Relaxed structures: TiO2

Films of TiO2 with (100) faces were cut to different thicknesses. Each has the bulk's composition, and bare surfaces. The in-plane lattice was held at the bulk's, and all atoms relaxed.

The (100) surface of TiO2 (P42/mnm), 13.8 Å film, relaxed in PBEsol (VASP):
18
Lattice="4.5939 0 0 0 2.943 0 0 0 26.282" pbc="T T F"
O 2.948 1.472 6.431
Ti 2.456 0 7.416
O 1.267 1.472 8.205
O 3.659 0 8.795
Ti 0.117 1.472 9.657
O 0.922 0 10.556
O 3.208 1.472 11.097
Ti 2.399 0 12.004
O 1.399 1.472 12.879
O 3.696 0 13.403
Ti 0.102 1.472 14.278
O 0.911 0 15.185
O 3.219 1.472 15.726
Ti 2.414 0 16.625
O 1.362 1.472 17.487
O 3.564 0 18.077
Ti 0.159 1.472 18.866
O 0.651 0 19.851
